Relaxed structures: Ga2AlAs3

One point defect at a time was put into Ga2AlAs3: Al vacancy (site 1 of 2); Ga-on-Al antisite (site 1 of 2). The perfect cell has 24 atoms. Its lattice was held, and the atoms relaxed.

Ga2AlAs3 (P1), relaxed in PBEsol (GPAW):
24
Lattice="-2.3174 4.0291 6.5636 2.3214 4.0255 -6.5644 -8.1307 -2.0103 -6.5528" pbc="T T T"
Al -6.97 0.002 -9.829
Al -6.969 4.03 -9.829
As -6.581 2.016 -8.475
Ga -4.26 2.015 -7.648
As -0.004 4.026 -7.376
Ga -8.124 2.017 -6.554
As -3.862 4.029 -6.282
Al -1.547 4.027 -5.46
As -7.747 0.003 -5.181
As -7.745 4.031 -5.181
Ga -5.42 0.002 -4.371
Ga -5.418 4.03 -4.372
As -1.158 2.013 -4.102
As -5.032 2.016 -3.002
As -5.03 6.043 -3.002
Ga -2.708 2.014 -2.183
Ga -2.706 6.042 -2.184
As -8.9 2.018 -1.911
Ga -6.579 2.017 -1.084
As -2.323 4.028 -0.812
Ga -10.444 2.019 0.01
As -6.182 4.031 0.282
Al -3.866 4.029 1.104
As -3.477 2.015 2.462

A neutral Al vacancy (site 1 of 2) in Ga2AlAs3 (P1), 24-atom cell, relaxed in PBEsol (GPAW):
23
Lattice="-2.3174 4.0291 6.5636 2.3214 4.0255 -6.5644 -8.1307 -2.0103 -6.5528" pbc="T T T"
As -6.565 2.039 -8.462
Ga -4.223 2.085 -7.593
As -0.154 4.015 -7.237
Ga 2.24 4.027 -6.583
As -3.599 4.052 -6.2
As -7.757 -0.001 -5.185
As -7.718 4.04 -5.195
Ga -5.417 0.004 -4.367
Ga -5.336 4.035 -4.421
As -1.177 2.121 -4.176
As -1.226 5.885 -4.211
Al 1.148 2.032 -3.291
Al 1.082 6.023 -3.318
As -5.028 2.027 -2.996
As -5.026 6.04 -2.993
Ga -2.674 1.977 -2.192
Ga -2.677 6.068 -2.2
As -8.934 2.001 -1.916
Ga -6.577 1.968 -1.05
As -2.348 4.027 -0.821
Ga -0.012 4.03 -0.007
As -6.183 4.035 0.271
Al -3.861 4.018 1.143

A neutral Ga-on-Al antisite (site 1 of 2) in Ga2AlAs3 (P1), 24-atom cell, relaxed in PBEsol (GPAW):
24
Lattice="-2.3174 4.0291 6.5636 2.3214 4.0255 -6.5644 -8.1307 -2.0103 -6.5528" pbc="T T T"
Al -6.97 0.004 -9.829
Al -6.968 4.028 -9.829
As -6.581 2.016 -8.473
Ga -4.259 2.015 -7.648
Ga -8.125 2.017 -6.554
As -3.868 4.029 -6.284
Ga -1.547 4.027 -5.464
As -7.747 0.004 -5.18
As -7.744 4.03 -5.181
Ga -5.42 0.002 -4.371
Ga -5.417 4.03 -4.369
As -1.157 2.009 -4.099
As -5.032 2.016 -3.001
As -5.03 6.044 -3.002
Ga -2.708 2.016 -2.184
Ga -2.706 6.04 -2.184
As -8.903 2.017 -1.91
Ga -6.58 2.018 -1.085
As -2.321 0.001 -0.817
As -2.324 4.028 -0.812
Ga -10.444 2.019 0.012
As -6.183 4.031 0.282
Al -3.868 4.029 1.102
As -3.476 2.019 2.465
